Ir4Ni3Ga (I4/mmm)

Ir4Ni3Ga was modelled from Pt4Ni3Ga (I4/mmm) by replacing Pt by Ir.

Method
We optimised the atoms and lattice with plane-wave PBEsol in VASP, keeping the symmetry. We then ran r2SCAN (VASP) and MS-PBEl (VASP) on the result. For comparison we relaxed it with the machine-learned potential MACE-MPA-0.

Computing times, on virtual CPUs of a shared Intel Xeon server
Method | k-points | One run
PBEsol (VASP) | 10×10×10 | not given
r2SCAN (VASP) | 10×10×10 | not given
MS-PBEl (VASP) | 10×10×10 | not given
MACE-MPA-0 | n/a | under 1 s on 1 CPU
PBEsol+DMFT (w2dynamics) | 10×10×10 | 17 min on 8 CPUs
One run is the wall time to compute the 8-atom cell from scratch, at fixed geometry with those k-points, plus any analysis of its bands, orbitals and charges, which differs between methods. DMFT's k-points and times are for primitive cells, which can have fewer atoms, and one run covers its bands and all the iterations of its loop.

The properties listed below are for a state with no moment on Ni. MS-PBEl is a meta-GGA “made simple”, meant for molecules on metals. The density of states is a broadened average over interpolated bands, and can be 20% or more from the value at the Fermi level itself.

Structure
{"space_group": "I4/mmm (No. 139)", "abc_angstrom": [3.793, 3.793, 14.129], "angles": [90, 90, 90], "sites": [["Ni", "2a", 0, 0, 0], ["Ni", "4e", 0, 0, 0.2486], ["Ga", "2b", 0, 0, 0.5], ["Ir", "8g", 0, 0.5, 0.1283]]}

Properties
Property | Method and value
Formation energy (eV/atom) | PBEsol gives −0.037, MACE-MPA-0 gives −0.039
Volume per atom (Å³) | PBEsol gives 12.71, MACE-MPA-0 gives 13.17
Bulk modulus (GPa) | MACE-MPA-0 gives 266
Density of states at E_F (states/eV per atom) | PBEsol gives 1.20, r2SCAN gives 1.08, MS-PBEl gives 1.07

It has no band gap in PBEsol, and the states at the Fermi level are mainly Ir d and Ni d. Dynamical mean-field theory (PBEsol+DMFT in w2dynamics; U = 8.5 eV and J = 0.93 eV on Ni d) describes the paramagnet at 600 K. Such results depend on U and J. The paramagnet is a Fermi liquid. It has a mass enhancement of 1.2 and no large unscreened d moment.

Stability
At 0 K, MACE-MPA-0 finds no imaginary vibration in a supercell of 32 atoms.